Relaxed structures: Y4CTe2

Films of Y4CTe2 with (001) faces were cut to different thicknesses. Each has the bulk's composition, and bare surfaces. Indices refer to the conventional cell of the ordered crystal (C2/m). The in-plane lattice was held at the bulk's, and all atoms relaxed.

The (001) surface of Y4CTe2 (C2/m), 7.3 Å film, relaxed in r2SCAN:
7
Lattice="6.4091 0.0134 0 -1.2031 3.7248 0 0 0 17.791" pbc="T T F"
Te 5.173 1.672 6.516
Y 2.249 2.785 6.636
Y 0.829 0.269 8.418
C 1.683 2.602 8.896
Y 3.739 1.209 9.373
Y 1.116 2.419 11.155
Te 4.601 3.545 11.275

The (001) surface of Y4CTe2 (C2/m), 7.3 Å film, relaxed in PBEsol:
7
Lattice="6.2764 -0.0012 0 -1.1865 3.6736 0 0 0 17.791" pbc="T T F"
Te 5.065 1.637 6.507
Y 2.183 2.735 6.647
Y 0.788 0.256 8.435
C 1.642 2.56 8.896
Y 3.683 1.191 9.356
Y 1.1 2.385 11.144
Te 4.495 3.482 11.284

The (001) surface of Y4CTe2 (C2/m), 21.8 Å film, relaxed in r2SCAN:
21
Lattice="6.4091 0.0134 0 -1.2031 3.7248 0 0 0 32.343" pbc="T T F"
Te 5.17 1.673 6.413
Y 2.216 2.775 6.556
Y 0.812 0.265 8.371
C 1.681 2.603 8.811
Y 3.716 1.203 9.231
Y 1.192 2.445 11.213
Te 4.523 3.521 11.155
Te 1.727 0.561 13.825
Y 5.011 1.622 13.775
Y 2.524 2.875 15.791
C 4.568 1.479 16.172
Y 0.203 0.069 16.552
Te 1.001 2.383 18.518
Y 4.125 1.336 18.568
Y 1.535 0.499 21.13
Te 3.41 3.161 21.188
Y 5.421 1.754 23.112
C 1.046 0.341 23.532
Y 1.915 2.678 23.972
Y 0.512 0.168 25.787
Te 3.967 1.284 25.93

The (001) surface of Y4CTe2 (C2/m), 21.8 Å film, relaxed in PBEsol:
21
Lattice="6.2764 -0.0011 0 -1.1865 3.6736 0 0 0 32.343" pbc="T T F"
Te 5.075 1.642 6.485
Y 2.167 2.731 6.652
Y 0.79 0.258 8.458
C 1.653 2.565 8.894
Y 3.677 1.191 9.303
Te 4.445 3.467 11.226
Y 1.197 2.418 11.296
Te 1.679 0.545 13.837
Y 4.891 1.583 13.776
Y 2.443 2.821 15.795
C 4.47 1.447 16.172
Y 0.221 0.075 16.548
Te 0.985 2.35 18.506
Y 4.05 1.311 18.567
Y 1.467 0.477 21.047
Te 3.309 3.1 21.117
Y 5.263 1.703 23.04
C 1.011 0.33 23.449
Y 1.874 2.637 23.885
Y 0.497 0.164 25.691
Te 3.865 1.252 25.858
